Relaxed structures from a DFT study of B on F's site in YOF (R-3m)

They can include metastable forms and reference structures, such as a clean host or a free molecule. Learned potentials proposed many of the starting structures, and made any amorphous part.

A periodic cell (BF43O44Y44, charge +4), relaxed in r2SCAN:
132
Lattice="-1.8981 -1.0959 12.5995 -11.3886 2.1917 -6.2998 3.7962 -10.9587 -6.2998" pbc="T T T"
O -7.589 -8.754 -10.322
O -5.699 -7.674 -8.582
O -7.588 -4.427 -8.537
Y -7.597 -8.763 -8.113
Y -3.788 -8.738 -8.036
Y -5.672 -5.478 -8.026
F -3.797 -6.572 -6.976
F -9.497 -3.239 -6.997
F -1.956 -9.82 -6.929
F -7.579 -6.707 -6.855
F 0.026 -8.783 -5.626
F -1.852 -5.495 -5.646
F -7.605 -2.115 -5.631
F -9.496 1.151 -5.646
F -3.855 -8.691 -5.485
F -5.649 -5.56 -5.465
F -9.54 -5.527 -5.52
Y -3.635 -6.489 -4.657
Y -1.798 -9.883 -4.557
Y 1.91 -9.86 -4.581
Y 0.044 -6.621 -4.571
Y -7.601 -6.176 -4.614
Y -9.551 -3.175 -4.577
Y -7.626 0.027 -4.55
Y -5.674 -3.179 -4.539
B -7.584 -8.754 -4.156
O -8.784 -8.061 -4.193
O -6.386 -8.062 -4.214
O -1.858 -7.661 -4.031
O 1.93 -7.687 -4.01
O -3.773 -4.364 -4.012
O -7.615 -4.16 -3.996
O -9.529 -1.048 -4.012
O -5.742 -1.046 -3.958
O -3.954 -6.669 -2.477
O -5.616 -9.895 -2.333
O 1.908 -9.854 -2.291
O -1.871 -9.847 -2.283
O 0.011 -6.583 -2.294
O -7.587 -6.475 -2.335
O -9.524 -3.252 -2.295
O -5.698 -3.256 -2.258
O -1.886 -3.306 -2.28
O -11.409 0.013 -2.3
O -7.653 0.032 -2.239
O -3.839 0.037 -2.248
Y -1.918 -7.673 -1.782
Y -0.013 -4.376 -1.76
Y 0.019 -10.935 -1.735
Y -9.459 -7.679 -1.67
Y -5.723 -7.681 -1.662
Y 1.889 -7.673 -1.749
Y -3.828 -4.381 -1.738
Y -7.606 -4.311 -1.687
Y -9.532 -1.074 -1.741
Y -5.729 -1.066 -1.673
Y -1.954 -1.118 -1.685
F -7.589 -8.762 -0.763
F -1.984 -5.526 -0.77
F -3.802 -8.733 -0.688
F -0.013 -8.743 -0.695
F -9.503 -5.489 -0.69
F -5.66 -5.503 -0.688
F -3.787 -2.21 -0.693
F 0.034 -2.186 -0.693
F -7.664 -2.149 -0.613
F -9.632 1.15 -0.546
F -0.056 -4.363 0.643
F -9.431 -7.681 0.65
F -5.733 -7.686 0.651
F -1.94 -7.637 0.661
F -7.557 -4.405 0.686
F -3.799 -4.371 0.681
F -5.642 -1.126 0.679
F -1.899 -1.081 0.672
F 0.062 -10.845 0.825
F -9.59 -1.108 0.844
Y -0.186 -8.64 1.626
Y -3.841 -8.749 1.738
Y -1.94 -5.435 1.712
Y -11.369 -2.409 1.66
Y -3.788 -2.19 1.748
Y -0.035 -2.174 1.714
Y -9.156 0.9 1.7
Y -7.581 -8.757 1.765
Y -9.452 -5.527 1.759
Y -5.672 -5.475 1.754
Y -7.525 -2.288 1.785
O -11.386 0.82 2.103
O -5.705 -9.85 2.311
O -1.951 -9.82 2.279
O -7.562 -6.576 2.324
O -3.806 -6.573 2.285
O -0.045 -6.526 2.258
O -9.465 -3.362 2.314
O -5.655 -3.303 2.339
O -1.907 -3.273 2.298
O -7.412 -0.12 2.323
O -3.759 -0.001 2.312
O 0.163 -8.844 3.809
O -11.384 -2.032 3.846
O -3.797 -8.758 4.021
O -5.668 -5.471 4.048
O -1.89 -5.47 3.995
O -7.572 -2.231 4.079
O -3.762 -2.165 4.062
Y -1.887 -9.856 4.548
Y -3.768 -6.569 4.545
Y 0.02 -6.588 4.508
Y -1.886 -3.295 4.549
Y -9.474 -3.287 4.584
Y -5.658 -3.296 4.622
Y -11.386 0.03 4.639
Y -7.539 -0.024 4.622
F -1.798 -7.712 5.548
F 0.025 -10.908 5.606
F -0.011 -4.388 5.624
F -9.532 -1.078 5.606
F -7.619 -4.46 5.681
F -3.733 -4.348 5.685
F -5.629 -1.036 5.686
F -1.776 -1.018 5.753
F 0.025 -6.615 6.97
F -5.751 -3.264 6.978
F -7.635 0.007 6.983
F -1.788 -3.274 7.147
Y -2.229 -1.269 8
Y -3.809 -4.425 8.055
Y -5.805 -1.063 8.071
O -1.891 -5.539 8.575
O -3.987 -2.266 8.618
O -1.968 -1.129 10.269

A periodic cell (BF43O44Y44, charge -3, atomic moments summing to 0.7 μB), relaxed in r2SCAN:
132
Lattice="-1.8981 -1.0959 12.5995 -11.3886 2.1917 -6.2998 3.7962 -10.9587 -6.2998" pbc="T T T"
O -7.595 -8.774 -10.398
O -5.668 -7.666 -8.618
O -7.595 -4.345 -8.642
Y -3.807 -8.784 -8.04
Y -5.703 -5.494 -8.04
Y -7.596 -8.765 -7.925
F -7.587 -6.383 -7.102
F -1.903 -9.874 -6.991
F -3.779 -6.563 -6.997
F -9.48 -3.314 -6.969
F -0.01 -8.763 -5.615
B -7.599 -8.745 -5.596
F -3.755 -8.745 -5.619
F -9.519 -5.474 -5.605
F -5.658 -5.465 -5.622
F -1.892 -5.457 -5.615
F -7.583 -2.194 -5.637
F -9.462 1.066 -5.607
Y -1.912 -9.864 -4.562
Y 1.904 -9.876 -4.561
Y -5.783 -9.778 -4.597
Y -7.6 -6.73 -4.609
Y 0 -6.575 -4.552
Y -9.473 -3.313 -4.559
Y -5.694 -3.319 -4.571
Y -7.572 -0.022 -4.586
Y -3.778 -6.564 -4.546
O -1.879 -7.669 -3.994
O 1.89 -7.67 -4.012
O -3.778 -4.366 -3.997
O -7.586 -4.331 -3.999
O -9.473 -1.108 -4.018
O -5.663 -1.123 -4.042
O -5.527 -7.592 -3.877
O -7.526 -0.038 -2.359
O -1.897 -9.85 -2.286
O 1.868 -9.858 -2.32
O 0.004 -6.574 -2.277
O -9.5 -3.307 -2.287
O -5.676 -3.302 -2.291
O -1.873 -3.294 -2.278
O -11.383 -0.03 -2.306
O -3.8 0.009 -2.288
O -5.685 -9.866 -2.242
O -7.593 -6.581 -2.238
O -3.722 -6.533 -2.225
Y -7.59 -4.408 -1.768
Y -5.679 -1.113 -1.764
Y -1.881 -1.088 -1.755
Y -9.496 -7.671 -1.719
Y -5.69 -7.671 -1.729
Y -1.886 -7.669 -1.721
Y 1.906 -7.687 -1.729
Y -3.773 -4.377 -1.731
Y 0.014 -4.388 -1.72
Y -9.477 -1.104 -1.749
F -9.284 0.957 -0.803
F -3.779 -8.767 -0.671
F -0.013 -8.762 -0.68
F -9.51 -5.468 -0.684
F -5.678 -5.469 -0.673
F -7.579 -2.198 -0.706
F -3.787 -2.201 -0.698
F 0.003 -2.207 -0.67
F -7.592 -8.772 -0.645
F -1.86 -5.46 -0.645
F -5.681 -1.107 0.649
F -0.04 -10.95 0.68
F -5.685 -7.669 0.709
F -1.917 -7.655 0.692
F -9.506 -7.647 0.704
F -7.606 -4.395 0.665
F -3.792 -4.386 0.687
F 0.015 -4.387 0.699
F -9.488 -1.131 0.668
F -1.92 -1.114 0.678
Y -7.606 -8.785 1.736
Y -3.803 -8.773 1.736
Y -9.497 -5.473 1.725
Y -5.708 -5.485 1.724
Y -1.897 -5.477 1.742
Y -11.393 -2.193 1.738
Y -7.609 -2.174 1.713
Y -3.813 -2.197 1.718
Y 0.01 -2.185 1.741
Y -0.019 -8.762 1.758
O -5.723 -3.303 2.25
O -5.686 -9.878 2.278
O -1.924 -9.867 2.298
O -7.598 -6.574 2.278
O -3.801 -6.572 2.289
O -0.013 -6.562 2.303
O -9.489 -3.284 2.273
O -1.903 -3.29 2.28
O -7.528 -0.034 2.296
O -3.806 -0.01 2.277
O 1.724 -9.786 2.437
O -11.385 -0.143 2.371
O -3.856 -2.227 3.942
O -3.803 -8.76 4.006
O -5.696 -5.478 3.992
O -1.914 -5.488 4.008
O -11.387 -2.245 4.048
O -7.601 -2.205 3.995
O -0.082 -8.728 4.077
Y -5.712 -3.291 4.538
Y -7.6 0.002 4.533
Y -1.915 -9.861 4.574
Y -3.808 -6.574 4.563
Y -0.014 -6.572 4.575
Y -9.493 -3.294 4.552
Y -1.906 -3.284 4.557
Y -11.386 0.006 4.552
Y -3.795 -0.01 4.56
F -2.094 -1.233 5.495
F -0.023 -10.961 5.626
F -1.948 -7.654 5.645
F -7.6 -4.393 5.597
F -3.807 -4.385 5.595
F -0.009 -4.4 5.603
F -9.472 -1.116 5.605
F -5.701 -1.111 5.597
F -5.693 -3.308 6.941
F -0.015 -6.593 6.98
F -1.908 -3.33 6.98
F -7.588 -0.005 6.974
Y -3.783 -4.365 8.039
Y -5.675 -1.107 8.027
Y -1.807 -1.005 8.005
O -1.902 -5.495 8.606
O -3.857 -2.224 8.607
O -1.901 -1.102 10.362

A periodic cell (BF43O44Y44, charge -1, atomic moments summing to 0.6 μB), relaxed in r2SCAN:
132
Lattice="-1.8981 -1.0959 12.5995 -11.3886 2.1917 -6.2998 3.7962 -10.9587 -6.2998" pbc="T T T"
O -7.614 -8.751 -10.303
O -7.59 -4.318 -8.67
O -5.703 -7.654 -8.568
Y -5.687 -5.452 -8.075
Y -3.815 -8.736 -8.017
Y -7.663 -8.729 -7.814
F -7.522 -6.318 -7.091
F -1.895 -9.844 -6.985
F -3.778 -6.539 -6.998
F -9.465 -3.307 -6.962
F 0.005 -8.77 -5.617
F -3.793 -8.728 -5.626
F -9.462 -5.457 -5.583
F -1.849 -5.505 -5.635
F -5.597 -5.388 -5.614
F -7.583 -2.116 -5.646
F -9.498 1.11 -5.596
B -8.248 -8.385 -5.312
Y -1.922 -9.862 -4.565
Y -5.867 -9.758 -4.582
Y -3.73 -6.568 -4.553
Y 0.03 -6.605 -4.551
Y -7.356 -6.391 -4.551
Y -9.492 -3.253 -4.563
Y -5.668 -3.215 -4.557
Y -7.611 0.028 -4.552
Y 1.902 -9.874 -4.549
O -9.233 -7.818 -4.249
O -1.869 -7.676 -3.998
O 1.92 -7.688 -4.005
O -5.576 -7.587 -3.96
O -3.785 -4.378 -3.987
O -7.577 -4.197 -3.986
O -9.499 -1.066 -3.992
O -5.71 -1.054 -3.99
O -1.91 -9.865 -2.291
O 1.878 -9.862 -2.267
O -5.747 -9.822 -2.301
O -3.736 -6.557 -2.253
O 0.022 -6.596 -2.274
O -7.559 -6.527 -2.277
O -9.514 -3.266 -2.278
O -5.663 -3.254 -2.276
O -1.877 -3.315 -2.256
O -11.413 0.005 -2.256
O -7.621 0.029 -2.266
O -3.809 0.02 -2.277
Y -9.403 -7.718 -1.79
Y -1.872 -7.683 -1.72
Y 1.936 -7.671 -1.722
Y -5.666 -7.648 -1.717
Y -3.781 -4.379 -1.718
Y 0.014 -4.405 -1.711
Y -7.59 -4.328 -1.726
Y -9.53 -1.071 -1.714
Y -5.706 -1.06 -1.723
Y -1.925 -1.113 -1.711
F -7.595 -8.765 -0.688
F -3.798 -8.765 -0.69
F 0.01 -8.79 -0.682
F -9.497 -5.485 -0.725
F -5.675 -5.453 -0.689
F -1.865 -5.494 -0.651
F -7.596 -2.173 -0.693
F -3.797 -2.177 -0.681
F 0.002 -2.202 -0.657
F -9.54 1.142 -0.635
F -9.486 -7.666 0.642
F -7.611 -4.386 0.648
F -0.021 -10.998 0.714
F -5.692 -7.665 0.675
F -1.869 -7.699 0.683
F -3.785 -4.381 0.684
F 0.013 -4.385 0.705
F -9.521 -1.075 0.659
F -5.705 -1.074 0.678
F -1.911 -1.1 0.694
Y -3.792 -8.772 1.737
Y 0.074 -8.812 1.673
Y -9.485 -5.477 1.701
Y -5.694 -5.474 1.71
Y -1.879 -5.499 1.727
Y -11.381 -2.254 1.735
Y -3.82 -2.198 1.726
Y -7.622 -2.142 1.718
Y -7.628 -8.774 1.768
Y -0.013 -2.154 1.778
O -5.742 -3.287 2.24
O -5.704 -9.844 2.301
O -1.879 -9.847 2.285
O -7.59 -6.571 2.268
O -3.789 -6.58 2.265
O 0.013 -6.607 2.276
O -9.482 -3.27 2.254
O -1.901 -3.299 2.288
O -11.4 -0.137 2.344
O -7.628 0.037 2.277
O -3.807 -0.007 2.294
O 0.12 -8.845 3.911
O -3.867 -2.237 3.943
O -3.787 -8.767 4.006
O -5.674 -5.467 3.971
O -1.888 -5.52 3.99
O -11.385 -2.238 4.041
O -7.607 -2.163 3.989
Y -1.862 -9.866 4.545
Y -3.79 -6.579 4.541
Y 0.025 -6.612 4.529
Y -5.721 -3.284 4.534
Y -1.922 -3.317 4.534
Y -7.626 0.028 4.525
Y -9.482 -3.283 4.555
Y -11.394 -0.03 4.584
Y -3.806 -0.03 4.566
F -2.102 -1.287 5.509
F 0.008 -10.961 5.608
F -1.83 -7.715 5.568
F -7.615 -4.374 5.583
F -3.814 -4.402 5.605
F -0.025 -4.42 5.609
F -5.713 -1.094 5.607
F -9.497 -1.045 5.603
F -5.735 -3.298 6.946
F 0.002 -6.611 6.976
F -1.924 -3.412 6.992
F -7.603 0.017 6.987
Y -1.933 -1.385 8.049
Y -5.706 -1.082 8.029
Y -3.814 -4.437 8.052
O -1.9 -5.522 8.616
O -3.943 -2.291 8.623
O -1.918 -1.138 10.324

A periodic cell (BF43O44Y44, charge +1, atomic moments summing to 0.8 μB), relaxed in r2SCAN:
132
Lattice="-1.8981 -1.0959 12.5995 -11.3886 2.1917 -6.2998 3.7962 -10.9587 -6.2998" pbc="T T T"
O -7.603 -8.749 -10.303
O -5.701 -7.66 -8.592
O -7.589 -4.336 -8.623
Y -5.684 -5.448 -8.071
Y -7.601 -8.752 -8.017
Y -3.799 -8.738 -8.023
F -1.886 -9.839 -6.985
F -3.798 -6.56 -6.991
F -7.527 -6.412 -7.03
F -9.479 -3.297 -6.963
F -3.79 -8.762 -5.616
F 0.009 -8.767 -5.612
F -1.866 -5.517 -5.634
F -5.606 -5.372 -5.617
F -7.588 -2.124 -5.631
F -9.504 1.12 -5.618
F -9.447 -5.475 -5.534
B -8.339 -8.33 -5.32
Y -5.699 -9.858 -4.559
Y -1.894 -9.859 -4.561
Y -3.753 -6.584 -4.57
Y 0.024 -6.596 -4.557
Y -7.365 -6.284 -4.564
Y -9.503 -3.232 -4.568
Y -5.653 -3.184 -4.553
Y -7.616 0.031 -4.557
Y 1.891 -9.864 -4.546
O -9.157 -7.857 -4.357
O -1.881 -7.674 -4.003
O 1.918 -7.683 -4.001
O -5.678 -7.637 -4.036
O -3.8 -4.395 -3.989
O -7.561 -4.196 -3.983
O -9.505 -1.067 -4.002
O -5.711 -1.037 -3.982
O -1.897 -9.861 -2.284
O -5.718 -9.838 -2.306
O -3.792 -6.581 -2.294
O 0.014 -6.595 -2.277
O -7.617 -6.524 -2.334
O -9.511 -3.266 -2.288
O -1.896 -3.32 -2.259
O -5.67 -3.245 -2.271
O -11.403 0.017 -2.288
O -7.632 0.036 -2.26
O -3.799 0.027 -2.28
O 1.9 -9.865 -2.249
Y -9.442 -7.692 -1.666
Y -5.692 -7.656 -1.742
Y -1.894 -7.674 -1.737
Y 1.927 -7.658 -1.73
Y -3.8 -4.386 -1.718
Y 0.003 -4.398 -1.722
Y -7.593 -4.316 -1.708
Y -9.52 -1.074 -1.722
Y -5.709 -1.056 -1.711
Y -1.94 -1.12 -1.696
F -7.595 -8.759 -0.708
F -3.806 -8.756 -0.691
F 0.023 -8.789 -0.666
F -9.497 -5.48 -0.693
F -5.712 -5.472 -0.706
F -1.897 -5.502 -0.673
F -7.598 -2.169 -0.687
F -3.801 -2.173 -0.674
F -0.005 -2.17 -0.689
F -9.592 1.168 -0.61
F -9.48 -7.667 0.652
F -5.707 -7.666 0.667
F -1.882 -7.687 0.68
F -7.604 -4.369 0.67
F -3.805 -4.38 0.679
F -0.002 -4.367 0.687
F -9.494 -1.078 0.676
F -5.702 -1.072 0.694
F -1.907 -1.086 0.693
F 0.023 -10.991 0.777
Y -7.595 -8.762 1.747
Y -3.813 -8.759 1.731
Y -0.039 -8.734 1.661
Y -9.486 -5.46 1.731
Y -5.696 -5.469 1.718
Y -1.908 -5.471 1.723
Y -11.376 -2.237 1.731
Y -7.598 -2.171 1.736
Y -3.815 -2.191 1.734
Y -0.013 -2.17 1.739
O -5.701 -9.844 2.297
O -1.896 -9.833 2.28
O -7.596 -6.566 2.272
O -3.797 -6.576 2.271
O -0.011 -6.578 2.27
O -9.484 -3.268 2.281
O -5.719 -3.284 2.271
O -1.906 -3.287 2.282
O -11.405 -0.031 2.272
O -7.61 0.028 2.292
O -3.794 0.003 2.308
O 0.146 -8.842 3.879
O -3.789 -8.764 4.008
O -5.682 -5.471 3.984
O -1.892 -5.499 3.995
O -11.393 -2.193 4.011
O -7.592 -2.162 4.007
O -3.832 -2.214 3.98
Y -1.873 -9.86 4.548
Y -3.793 -6.574 4.546
Y 0.018 -6.586 4.536
Y -1.916 -3.307 4.534
Y -9.484 -3.266 4.568
Y -5.706 -3.286 4.554
Y -11.395 -0.006 4.561
Y -7.6 0.018 4.568
Y -3.801 -0.023 4.569
F 0.01 -10.94 5.626
F -1.819 -7.711 5.563
F -7.605 -4.358 5.597
F -3.816 -4.401 5.611
F -0.013 -4.391 5.607
F -2.011 -1.228 5.576
F -9.504 -1.052 5.604
F -5.684 -1.077 5.633
F 0.005 -6.585 6.98
F -1.938 -3.416 6.994
F -5.72 -3.284 6.969
F -7.601 0.016 6.987
Y -3.829 -4.472 8.05
Y -2.027 -1.43 8.042
Y -5.721 -1.078 8.039
O -1.897 -5.516 8.612
O -3.928 -2.31 8.629
O -1.946 -1.088 10.273

A periodic cell (BF43O44Y44, charge +3, atomic moments summing to 0.6 μB), relaxed in r2SCAN:
132
Lattice="-1.8981 -1.0959 12.5995 -11.3886 2.1917 -6.2998 3.7962 -10.9587 -6.2998" pbc="T T T"
O -7.59 -8.764 -10.324
O -5.694 -7.678 -8.58
O -7.59 -4.431 -8.546
Y -7.593 -8.767 -8.116
Y -3.785 -8.749 -8.04
Y -5.672 -5.482 -8.031
F -3.79 -6.582 -6.981
F -9.493 -3.242 -7.004
F -1.955 -9.831 -6.934
F -7.586 -6.717 -6.867
F 0.016 -8.783 -5.623
F -1.86 -5.509 -5.643
F -7.599 -2.131 -5.634
F -9.494 1.112 -5.629
F -3.86 -8.698 -5.495
F -5.652 -5.579 -5.485
F -9.531 -5.529 -5.526
Y -1.809 -9.891 -4.56
Y 1.913 -9.862 -4.593
Y 0.036 -6.618 -4.567
Y -3.656 -6.507 -4.644
Y -7.596 -6.247 -4.609
Y -9.536 -3.201 -4.577
Y -7.628 0.016 -4.565
Y -5.683 -3.201 -4.548
O -8.815 -8.054 -4.109
O -6.357 -8.056 -4.113
O -1.865 -7.669 -4.027
O 1.919 -7.686 -4.01
O -3.779 -4.377 -4.015
O -7.61 -4.195 -4.012
O -9.524 -1.071 -4.011
O -5.737 -1.06 -3.969
B -7.584 -8.763 -3.726
O -3.959 -6.68 -2.469
O -5.561 -9.935 -2.308
O -1.861 -9.856 -2.287
O 1.91 -9.858 -2.301
O 0.004 -6.585 -2.293
O -7.591 -6.426 -2.308
O -9.521 -3.26 -2.297
O -5.697 -3.262 -2.266
O -1.895 -3.323 -2.284
O -11.403 0.006 -2.307
O -3.84 0.027 -2.254
O -7.651 0.024 -2.249
Y -1.936 -7.68 -1.776
Y 1.886 -7.676 -1.753
Y -0.003 -4.369 -1.76
Y -9.395 -7.727 -1.715
Y -5.785 -7.725 -1.712
Y -3.838 -4.411 -1.739
Y -7.605 -4.311 -1.689
Y -9.528 -1.083 -1.742
Y -5.729 -1.073 -1.686
Y -1.965 -1.137 -1.689
F -1.986 -5.538 -0.762
F -0.001 -8.751 -0.697
F -3.786 -8.744 -0.679
F -9.51 -5.485 -0.68
F -5.658 -5.502 -0.681
F -3.798 -2.228 -0.69
F 0.028 -2.206 -0.691
F -7.587 -8.775 -0.601
F -7.66 -2.145 -0.614
F -9.629 1.146 -0.562
F -0.051 -4.388 0.645
F -9.458 -7.675 0.667
F -5.708 -7.68 0.668
F -1.916 -7.652 0.671
F -7.558 -4.403 0.686
F -3.789 -4.383 0.688
F -5.638 -1.132 0.675
F -1.901 -1.096 0.673
F 0.075 -10.856 0.81
F -9.601 -1.105 0.826
Y -0.157 -8.669 1.642
Y -3.833 -8.758 1.727
Y -9.457 -5.53 1.746
Y -5.67 -5.488 1.74
Y -1.928 -5.451 1.716
Y -11.372 -2.393 1.668
Y -3.785 -2.202 1.745
Y -0.018 -2.184 1.701
Y -9.207 0.921 1.701
Y -7.58 -8.765 1.764
Y -7.527 -2.282 1.78
O -11.386 0.773 2.199
O -5.696 -9.858 2.308
O -1.937 -9.836 2.277
O -7.565 -6.579 2.319
O -3.796 -6.583 2.287
O -0.032 -6.547 2.264
O -9.466 -3.357 2.308
O -5.655 -3.31 2.329
O -1.896 -3.285 2.295
O -7.43 -0.114 2.304
O -3.76 -0.01 2.303
O 0.17 -8.856 3.822
O -11.384 -2.035 3.85
O -3.788 -8.77 4.018
O -5.663 -5.484 4.041
O -1.885 -5.483 3.996
O -7.566 -2.242 4.069
O -3.753 -2.178 4.053
Y -1.865 -9.864 4.546
Y -3.763 -6.581 4.544
Y 0.031 -6.609 4.515
Y -1.876 -3.308 4.547
Y -9.487 -3.28 4.579
Y -5.653 -3.309 4.609
Y -7.525 -0.038 4.619
Y -3.77 0.013 4.558
Y -11.384 0.092 4.591
F 0.014 -10.919 5.611
F -1.797 -7.72 5.552
F -0.009 -4.398 5.617
F -9.524 -1.093 5.607
F -7.619 -4.463 5.669
F -3.73 -4.361 5.678
F -5.614 -1.054 5.683
F -1.776 -1.028 5.732
F 0.016 -6.608 6.979
F -5.751 -3.281 6.97
F -7.622 -0.008 6.985
F -1.784 -3.277 7.13
Y -2.175 -1.251 8.001
Y -3.812 -4.426 8.051
Y -5.787 -1.082 8.064
O -1.897 -5.534 8.575
O -3.964 -2.268 8.6
O -2.021 -1.169 10.294

A periodic cell (BF43O44Y44, atomic moments summing to 1.4 μB), relaxed in r2SCAN:
132
Lattice="-1.8981 -1.0959 12.5995 -11.3886 2.1917 -6.2998 3.7962 -10.9587 -6.2998" pbc="T T T"
O -7.606 -8.752 -10.277
O -5.701 -7.664 -8.571
O -7.581 -4.338 -8.625
Y -5.672 -5.448 -8.068
Y -3.808 -8.742 -8.014
Y -7.661 -8.718 -7.925
F -1.882 -9.845 -6.978
F -3.785 -6.554 -6.985
F -7.474 -6.389 -7.046
F -9.471 -3.275 -6.972
F -3.781 -8.755 -5.619
F 0.014 -8.771 -5.609
F -1.865 -5.505 -5.619
F -9.457 -5.412 -5.571
F -5.599 -5.39 -5.601
F -7.582 -2.138 -5.621
F -9.501 1.116 -5.604
B -8.6 -8.177 -5.368
Y -1.899 -9.865 -4.553
Y 1.904 -9.866 -4.552
Y -3.74 -6.576 -4.554
Y -7.371 -6.362 -4.559
Y -9.495 -3.249 -4.559
Y -5.742 -9.829 -4.542
Y 0.03 -6.596 -4.547
Y -5.66 -3.209 -4.542
Y -7.609 0.027 -4.545
O -1.871 -7.678 -3.993
O 1.919 -7.677 -3.999
O -5.628 -7.634 -4.013
O -3.786 -4.385 -3.979
O -7.561 -4.231 -3.98
O -9.498 -1.068 -3.993
O -5.71 -1.05 -3.978
O -1.892 -9.868 -2.277
O 1.874 -9.851 -2.289
O -5.72 -9.84 -2.286
O -3.77 -6.574 -2.272
O 0.023 -6.596 -2.266
O -7.578 -6.541 -2.309
O -9.502 -3.268 -2.279
O -5.666 -3.254 -2.263
O -1.887 -3.313 -2.254
O -11.398 0.018 -2.265
O -3.798 0.017 -2.273
O -7.628 0.034 -2.249
Y -9.439 -7.695 -1.744
Y -5.678 -7.658 -1.725
Y -1.882 -7.68 -1.722
Y 1.935 -7.67 -1.71
Y -3.788 -4.385 -1.711
Y 0.014 -4.397 -1.713
Y -7.587 -4.338 -1.718
Y -9.518 -1.072 -1.715
Y -5.706 -1.061 -1.71
Y -1.92 -1.112 -1.702
F -7.595 -8.76 -0.696
F -3.798 -8.764 -0.683
F 0.012 -8.782 -0.665
F -9.479 -5.486 -0.702
F -5.693 -5.47 -0.689
F -1.883 -5.495 -0.665
F -7.591 -2.176 -0.685
F -3.796 -2.178 -0.669
F 0.003 -2.186 -0.67
F -9.599 1.172 -0.587
F -0.038 -11.019 0.729
F -9.481 -7.671 0.658
F -5.698 -7.67 0.68
F -1.886 -7.685 0.686
F -7.597 -4.374 0.675
F -3.792 -4.384 0.688
F 0.007 -4.374 0.7
F -9.492 -1.09 0.672
F -5.703 -1.078 0.693
F -1.901 -1.091 0.698
Y -3.8 -8.768 1.739
Y 0.01 -8.767 1.682
Y -9.484 -5.475 1.729
Y -5.688 -5.472 1.723
Y -1.893 -5.486 1.731
Y -11.374 -2.239 1.739
Y -7.601 -2.167 1.733
Y -3.81 -2.192 1.739
Y -7.613 -8.771 1.763
Y -0.008 -2.162 1.766
O 2.028 -9.936 2.101
O -5.701 -9.846 2.304
O -1.89 -9.844 2.291
O -7.585 -6.57 2.277
O -3.793 -6.581 2.279
O 0 -6.586 2.282
O -9.481 -3.277 2.278
O -5.718 -3.285 2.27
O -1.9 -3.293 2.289
O -11.383 -0.065 2.285
O -7.616 0.028 2.296
O -3.798 -0.004 2.303
O 0.098 -8.815 3.933
O -3.791 -8.768 4.015
O -5.67 -5.467 3.987
O -1.89 -5.511 3.999
O -11.386 -2.2 4.02
O -7.599 -2.171 4.002
O -3.834 -2.219 3.979
Y 0.019 -6.595 4.545
Y -1.912 -3.318 4.536
Y -1.869 -9.86 4.555
Y -3.786 -6.578 4.556
Y -9.485 -3.277 4.566
Y -5.704 -3.283 4.553
Y -11.391 -0.013 4.574
Y -7.598 0.015 4.565
Y -3.789 -0.024 4.587
F 0.018 -10.953 5.611
F -1.847 -7.701 5.59
F -7.596 -4.362 5.605
F -3.808 -4.4 5.617
F -0.013 -4.4 5.613
F -2.005 -1.282 5.551
F -9.497 -1.064 5.617
F -5.712 -1.101 5.618
F 0.011 -6.592 6.979
F -1.921 -3.406 7.004
F -5.711 -3.289 6.98
F -7.599 0.012 6.994
Y -1.967 -1.38 8.045
Y -5.709 -1.083 8.045
Y -3.811 -4.447 8.059
O -1.89 -5.518 8.62
O -3.9 -2.288 8.63
O -1.915 -1.115 10.295
